Relaxed structures: HfTiO4

Films of HfTiO4 with (010) faces were cut to different thicknesses. Each has the bulk's composition, and bare surfaces. Indices refer to the conventional cell of the ordered crystal (P21212). The in-plane lattice was held at the bulk's, and all atoms relaxed.

The (010) surface of HfTiO4 (P21212), 10.2 Å film, relaxed in PBEsol (Quantum ESPRESSO):
24
Lattice="5.6162 0 0 0 4.6983 0 0 0 22.4058" pbc="T T F"
O 3.744 3.308 6.596
O 1.033 3.586 6.559
Ti 2.291 2.656 7.441
Hf 5.115 4.526 7.42
O 0.784 1.366 8.064
O 3.517 1.012 8.251
O 2.138 3.452 9.101
O 4.905 3.673 9.15
Ti 3.275 0.146 9.881
Hf 0.502 2.23 9.902
O 4.797 1.008 10.788
O 2.105 1.226 10.797
O 0.82 3.357 11.617
O 3.511 3.575 11.609
Ti 2.341 2.495 12.524
Hf 5.114 4.579 12.504
O 3.478 1.103 13.305
O 0.711 1.324 13.255
O 2.099 3.361 14.154
O 4.832 3.716 14.341
Ti 3.325 0.307 14.965
Hf 0.502 2.177 14.986
O 1.872 0.959 15.81
O 4.584 1.237 15.847
